Trigonal Ca6ZnCoTi2O12 from first principles

Ca6ZnCoTi2O12 was modelled from Ca3NiTiO6 (R-3c) by replacing 50% of the Ni by Co in an ordered pattern, then replacing Ni by Zn.

Quantum ESPRESSO relaxed the cell in PBEsol, with GBRV 1.5 ultrasoft PBEsol pseudopotentials, cutoffs of 45 Ry for the orbitals and 360 Ry for the density, and Gaussian smearing of 0.1 eV. A copy was also relaxed with the machine-learned potential SevenNet-l3i5.

Computing times, on virtual CPUs of a shared server
Method | k-points | One run
PBEsol (Quantum ESPRESSO) | 5×5×5 | 3.9 min on 16 CPUs
SevenNet-l3i5 | n/a | 1.9 s on 1 CPU
One run is the wall time to compute the 22-atom cell from scratch, at fixed geometry with those k-points, plus any analysis of its bands, orbitals and charges, which differs between methods.

PBEsol often misses the gap of magnetic compounds like this one. The spins were started parallel, and another order may lie lower.

data_Ca6ZnCoTi2O12
_symmetry_space_group_name_H-M 'R32'
_symmetry_Int_Tables_number 155
_cell_length_a 9.21
_cell_length_b 9.21
_cell_length_c 10.529
_cell_angle_alpha 90
_cell_angle_beta 90
_cell_angle_gamma 120
loop_
_atom_site_label
_atom_site_fract_x
_atom_site_fract_y
_atom_site_fract_z
O1 0.1568 0.1818 0.1415
O2 0.1817 0.0255 0.3622
Ca1 0 0.6413 0
Ca2 0 0.3598 0.5
Ti1 0 0 0.2528
Co1 0 0 0.5
Zn1 0 0 0

Ca has 8 O at 2.29 to 2.68 Å.

Formation energy (eV/atom): PBEsol gives −2.748
Spin moment per atom (μB): PBEsol gives 0.14
Volume per atom (Å³): PBEsol gives 11.72, SevenNet-l3i5 gives 12.40
Bulk modulus (GPa): SevenNet-l3i5 gives 110

It has no band gap in PBEsol.

At 0 K, SevenNet-l3i5 finds no imaginary vibration at the zone centre.